Relaxed structures: RhPtCu4

Films of RhPtCu4 with (110) faces were cut to different thicknesses. Each has the bulk's composition, and bare surfaces. The in-plane lattice was held at the bulk's, and all atoms relaxed.

The (110) surface of RhPtCu4 (P4/mmm), 3.8 Å film, relaxed in r2SCAN (VASP):
12
Lattice="10.1033 0 0 0 3.8679 0 0 0 14.9151" pbc="T T F"
Cu 3.403 1.934 6.415
Cu 6.701 1.934 6.415
Pt 5.052 0 6.5
Cu 1.875 0 6.592
Cu 8.229 0 6.592
Rh 0 1.934 6.645
Rh 0 0 8.27
Cu 1.875 1.934 8.323
Cu 8.229 1.934 8.323
Pt 5.052 1.934 8.415
Cu 3.403 0 8.5
Cu 6.701 0 8.5

The (110) surface of RhPtCu4 (P4/mmm), 3.8 Å film, relaxed in PBEsol (VASP):
12
Lattice="10.1509 0 0 0 3.8302 0 0 0 14.9151" pbc="T T F"
Pt 5.075 0 6.517
Cu 3.384 1.915 6.463
Cu 6.767 1.915 6.463
Cu 1.827 0 6.57
Cu 8.324 0 6.57
Rh 0 1.915 6.634
Rh 0 0 8.281
Cu 1.827 1.915 8.345
Cu 8.324 1.915 8.345
Pt 5.075 1.915 8.398
Cu 3.384 0 8.452
Cu 6.767 0 8.452

The (110) surface of RhPtCu4 (P4/mmm), 5.7 Å film, relaxed in r2SCAN (VASP):
18
Lattice="10.1033 0 0 0 3.8679 0 0 0 16.8302" pbc="T T F"
Pt 5.052 0 6.504
Rh 0 1.934 6.536
Cu 3.288 1.934 6.491
Cu 6.815 1.934 6.491
Cu 1.743 0 6.556
Cu 8.361 0 6.556
Rh 0 0 8.415
Cu 3.296 0 8.415
Cu 6.807 0 8.415
Cu 1.74 1.934 8.415
Pt 5.052 1.934 8.415
Cu 8.363 1.934 8.415
Cu 1.743 0 10.275
Pt 5.052 0 10.327
Cu 8.361 0 10.275
Rh 0 1.934 10.294
Cu 3.288 1.934 10.339
Cu 6.815 1.934 10.339

The (110) surface of RhPtCu4 (P4/mmm), 5.7 Å film, relaxed in PBEsol (VASP):
18
Lattice="10.1509 0 0 0 3.8302 0 0 0 16.8302" pbc="T T F"
Pt 5.075 0 6.514
Cu 3.314 1.915 6.507
Cu 6.837 1.915 6.507
Cu 1.744 0 6.571
Cu 8.406 0 6.571
Rh 0 1.915 6.569
Rh 0 0 8.415
Cu 3.322 0 8.415
Cu 6.829 0 8.415
Cu 1.758 1.915 8.415
Pt 5.075 1.915 8.415
Cu 8.393 1.915 8.415
Cu 1.744 0 10.259
Pt 5.075 0 10.316
Cu 8.406 0 10.259
Rh 0 1.915 10.261
Cu 3.314 1.915 10.323
Cu 6.837 1.915 10.323
